SrLuZn2Ga2 (P-3m1)

This crystal was derived from SrYZn2Ga2 (P-3m1) by replacing Y by Lu.

How was it computed?
We optimised the atoms and lattice with plane-wave r2SCAN in our DFT code, keeping the symmetry. For comparison we relaxed it with PBEsol (our DFT code).

Computing times, on virtual CPUs of a shared AMD EPYC server
Method | k-points | One run
r2SCAN (our DFT code) | 11×11×5 | 67 s on 1 CPU
PBEsol (our DFT code) | 11×11×5 | 43 s on 1 CPU
r2SCAN+rVV10 (VASP) | 11×11×5 | not given
TM (VASP) | 11×11×5 | not given
HSE06 (our DFT code) | 9×9×4 | 44 s on 6 CPUs
HISS (our DFT code) | 9×9×4 | 47 s on 6 CPUs
One run is the wall time to compute the 6-atom cell from scratch, at fixed geometry with those k-points, plus any analysis of its bands, orbitals and charges, which differs between methods.

The plasma energy is the unscreened one, from the bands' slopes on the Fermi surface, which was sampled on a fine grid of its own, and not on the k-mesh. It is not the plasmon's energy, which is shifted by transitions between bands. Among metals that have been measured, Drude fits to optical data mostly come within 10% of such values for simple and noble metals. They are up to about 40% lower for transition metals and their compounds, and lower still for strongly correlated ones. The mean over directions is a root mean square. The resistivity is only the part that phonons cause in a perfect, ordered crystal, by the Boltzmann equation with harmonic phonons and no thermal expansion. In tests, half of 74 compounds measured 1.1 to 2 times r2SCAN's value, or 1.2 to 2.1 times PBEsol's, in part from their defects. A quarter measured more, carbides often several times as much, and a few about a third less than was computed. The mean over directions is the inverse of the mean conductivity, and is near a polycrystal's value.

What does the calculation predict?
Formation energy (eV/atom): r2SCAN gives −0.544, PBEsol gives −0.490
Volume per atom (Å³): r2SCAN gives 21.64, PBEsol gives 21.07
Resistivity from phonons at 300 K (mean over directions), in μΩ cm: r2SCAN gives 26.3, PBEsol gives 22.6
Drude plasma energy (mean over directions), in eV: r2SCAN gives 4.16, PBEsol gives 4.32

It has no band gap in r2SCAN. It has none in HSE06 or HISS either.

What is known of its stability?
At 0 K, r2SCAN finds no imaginary vibration in a supercell of 192 atoms.

Where are the atoms?
The crystal is trigonal (P-3m1). Its primitive cell in JSON:
{"lattice_angstrom": [[4.4158, 0.0, 0.0], [-2.2079, 3.8242, 0.0], [0.0, 0.0, 7.6881]], "species": ["Zn", "Zn", "Ga", "Ga", "Sr", "Lu"], "fractional": [[0.3333, 0.6667, 0.3055], [0.6667, 0.3333, 0.6945], [0.3333, 0.6667, 0.702], [0.6667, 0.3333, 0.298], [0.0, 0.0, 0.0], [0.0, 0.0, 0.5]]}